Relaxed structures: ScVSi2S2

In ScVSi2S2, one Si atom in 8 was replaced by Al, As or In. All runs used one cell of 24 atoms, in which the atoms and the lattice relaxed.

ScVSi2S2 (P4mm), relaxed in PBEsol (VASP):
{"group": "P4mm", "cell": {"a": 3.415, "c": 7.664}, "sites": [["S", "1a", 0, 0, 0.6061], ["S", "1b", 0.5, 0.5, 0.3684], ["Sc", "1b", 0.5, 0.5, 0.7215], ["Si", "2c", 0, 0.5, 0.0159], ["V", "1a", 0, 0, 0.2721]]}

ScVSi2S2 (P4mm), relaxed in r2SCAN (VASP):
{"group": "P4mm", "cell": {"a": 3.443, "c": 7.788}, "sites": [["S", "1a", 0, 0, 0.6089], ["S", "1b", 0.5, 0.5, 0.3664], ["Sc", "1b", 0.5, 0.5, 0.7221], ["Si", "2c", 0, 0.5, 0.0164], ["V", "1a", 0, 0, 0.2699]]}

Al substituting for Si in ScVSi2S2 (P4mm), 1 in 8, relaxed in PBEsol (VASP):
{"group": "Imm2", "cell": {"a": 6.822, "b": 6.91, "c": 15.335}, "sites": [["Al", "2b", 0, 0.5, 0.0175], ["S", "4c", 0.2454, 0.5, 0.1812], ["S", "4c", 0.2475, 0.5, 0.6855], ["S", "4d", 0, 0.249, 0.3031], ["S", "4d", 0, 0.2513, 0.8029], ["Sc", "4c", 0.2468, 0, 0.3605], ["Sc", "4c", 0.2499, 0, 0.8581], ["Si", "2a", 0, 0, 0.0063], ["Si", "2a", 0, 0, 0.5104], ["Si", "2b", 0, 0.5, 0.5056], ["Si", "8e", 0.249, 0.254, 0.5075], ["V", "4d", 0, 0.2261, 0.1378], ["V", "4d", 0, 0.2587, 0.6359]]}

As substituting for Si in ScVSi2S2 (P4mm), 1 in 8, spin-polarized, relaxed in PBEsol (VASP):
{"group": "Imm2", "cell": {"a": 6.861, "b": 6.879, "c": 15.273}, "sites": [["As", "2b", 0, 0.5, 0.7438], ["S", "4c", 0.2495, 0, 0.9475], ["S", "4c", 0.2499, 0.5, 0.9463], ["S", "4d", 0, 0.2495, 0.5661], ["S", "4d", 0, 0.2505, 0.0659], ["Sc", "4d", 0, 0.2488, 0.8895], ["Sc", "4d", 0, 0.25, 0.3894], ["Si", "2a", 0, 0, 0.2421], ["Si", "2a", 0, 0, 0.742], ["Si", "2b", 0, 0.5, 0.2411], ["Si", "8e", 0.2452, 0.2553, 0.2419], ["V", "4c", 0.2486, 0, 0.1138], ["V", "4c", 0.249, 0, 0.6132]]}

In substituting for Si in ScVSi2S2 (P4mm), 1 in 8, spin-polarized, relaxed in PBEsol (VASP):
{"group": "Imm2", "cell": {"a": 6.9, "b": 6.956, "c": 15.384}, "sites": [["In", "2b", 0, 0.5, 0.01], ["S", "4c", 0.2457, 0.5, 0.6851], ["S", "4c", 0.2464, 0.5, 0.1827], ["S", "4d", 0, 0.2503, 0.3028], ["S", "4d", 0, 0.2504, 0.8035], ["Sc", "4c", 0.2437, 0, 0.3575], ["Sc", "4c", 0.2497, 0, 0.8583], ["Si", "2a", 0, 0, 0.0069], ["Si", "2a", 0, 0, 0.5081], ["Si", "2b", 0, 0.5, 0.5074], ["Si", "8e", 0.2426, 0.2601, 0.5087], ["V", "4d", 0, 0.2209, 0.1395], ["V", "4d", 0, 0.2446, 0.637]]}

In substituting for Si in ScVSi2S2 (P4mm), 1 in 8, spin-polarized, relaxed in r2SCAN (VASP) (doubtful):
{"group": "Imm2", "cell": {"a": 7.025, "b": 7.095, "c": 15.655}, "sites": [["In", "2a", 0, 0, 0.0148], ["S", "4c", 0.2426, 0, 0.1789], ["S", "4c", 0.2448, 0, 0.6854], ["S", "4d", 0, 0.2501, 0.806], ["S", "4d", 0, 0.2507, 0.305], ["Sc", "4c", 0.2423, 0.5, 0.3568], ["Sc", "4c", 0.2493, 0.5, 0.8565], ["Si", "2a", 0, 0, 0.5077], ["Si", "2b", 0, 0.5, 0.0076], ["Si", "2b", 0, 0.5, 0.5069], ["Si", "8e", 0.2403, 0.2367, 0.5059], ["V", "4d", 0, 0.2529, 0.6372], ["V", "4d", 0, 0.2853, 0.1439]]}
